Monoclinic ZrMoSe4 from first principles

The starting structure is that of MoSe2 (R3m), with half of the Mo replaced by Zr in one ordered arrangement.

VASP relaxed the cell in PBE+D3(BJ), with PBE PAW potentials (Se, Zr_sv, Mo_sv), a 450 eV cutoff, Gaussian smearing of 0.1 eV.

Computing times, on virtual CPUs of a shared server
Method | k-points | One run
PBE+D3(BJ) (VASP) | 11×7×11 | 3.9 min on 4 CPUs
One run is the wall time to compute the 6-atom cell from scratch, at fixed geometry with those k-points, plus any analysis of its bands, orbitals and charges, which differs between methods.

The density of states is a broadened average over interpolated bands, and can be 20% or more from the value at the Fermi level itself. The k-mesh alone can make changes of about 3% in the density of states, so its trend here is hardly resolved.

The crystal is monoclinic (Cm). Its primitive cell in extended XYZ format, in Å:
6
Lattice="0 3.4405 0 -0.8915 0 5.9742 6.2829 -1.7203 -0.2001" pbc="T T T"
Se 1.577 1.72 1.193
Se 4.43 0 0.461
Se 1.003 0 4.307
Se 4.064 1.72 3.629
Zr -0.286 0 1.919
Mo -0.737 1.72 5.02

Method | Formation energy (eV/atom) | Volume per atom (Å³) | Density of states at E_F (states/eV per atom)
PBE+D3(BJ) | −0.849 | 21.42 | 0.57

It has no band gap in PBE+D3(BJ), and the states at the Fermi level are mainly Mo d and Se p.